Relaxed structures: Sn2Ge2SeTe3

Sheets with different numbers of (001) layers were taken from layered Sn2Ge2SeTe3, stacked as in the bulk. Indices refer to the conventional cell of the ordered crystal (Pm). Each sheet stands free in vacuum, and its atoms and in-plane lattice relaxed.

Sn2Ge2SeTe3 (Pm), relaxed in rev-vdW-DF2 (VASP):
{"group": "Pm", "cell": {"a": 4.572, "b": 4.272, "c": 11.923, "beta": 90.91}, "sites": [["Ge", "1a", 0.905, 0, 0.8744], ["Ge", "1b", 0.3891, 0.5, 0.6306], ["Se", "1a", 0.5215, 0, 0.1385], ["Sn", "1a", 0.5601, 0, 0.3698], ["Sn", "1b", 0.1118, 0.5, 0.1153], ["Te", "1a", 0.9863, 0, 0.6452], ["Te", "1b", 0.0252, 0.5, 0.3649], ["Te", "1b", 0.5011, 0.5, 0.8613]]}

A sheet of Sn2Ge2SeTe3 (Pm), 1 layer, relaxed in rev-vdW-DF2 (VASP):
8
Lattice="4.2995 0 0 0 4.5145 0 0 0 21.8418" pbc="T T F"
Te 2.15 0.109 6.455
Sn 0 2.473 6.593
Se 0 2.345 9.324
Sn 2.15 0.42 9.42
Te 2.15 2.245 12.51
Ge 0 4.108 12.567
Ge 2.15 1.857 15.219
Te 0 4.501 15.298

A sheet of Sn2Ge2SeTe3 (Pm), 2 layers, relaxed in rev-vdW-DF2 (VASP):
16
Lattice="4.2743 0 0 0 4.5641 0 0 0 33.6996" pbc="T T F"
Te 2.137 0.118 6.503
Sn 0 2.534 6.603
Se 0 2.385 9.335
Sn 2.137 0.478 9.474
Ge 0 4.146 12.378
Te 2.137 2.304 12.568
Te 0 0.01 15.12
Ge 2.137 1.856 15.307
Sn 0 2.601 18.348
Te 2.137 0.161 18.458
Se 0 2.459 21.12
Sn 2.137 0.586 21.399
Te 2.137 2.467 24.393
Ge 0 4.332 24.397
Te 0 0.185 27.132
Ge 2.137 2.056 27.101
